Relaxed structures: SrMgF4

In SrMgF4, every F atom was replaced by H, Cl or Br. Each began in the structure of SrMgF4, and the atoms and the lattice relaxed within its symmetry.

SrMgF4 (P4/mmm), relaxed in PBE (Quantum ESPRESSO):
{"group": "P4/mmm", "cell": {"a": 3.806, "c": 5.579}, "sites": [["F", "4i", 0, 0.5, 0.2221], ["Mg", "1a", 0, 0, 0], ["Sr", "1d", 0.5, 0.5, 0.5]]}

SrMgH4 (P4/mmm), unstable to distortion according to a learned potential, relaxed in PBE (Quantum ESPRESSO):
{"group": "P4/mmm", "cell": {"a": 3.724, "c": 5.432}, "sites": [["H", "4i", 0, 0.5, 0.2191], ["Mg", "1a", 0, 0, 0], ["Sr", "1d", 0.5, 0.5, 0.5]]}

SrMgCl4 (P4/mmm), unstable to distortion according to a learned potential, relaxed in PBE (Quantum ESPRESSO):
{"group": "P4/mmm", "cell": {"a": 4.719, "c": 6.808}, "sites": [["Cl", "4i", 0, 0.5, 0.2315], ["Mg", "1a", 0, 0, 0], ["Sr", "1d", 0.5, 0.5, 0.5]]}
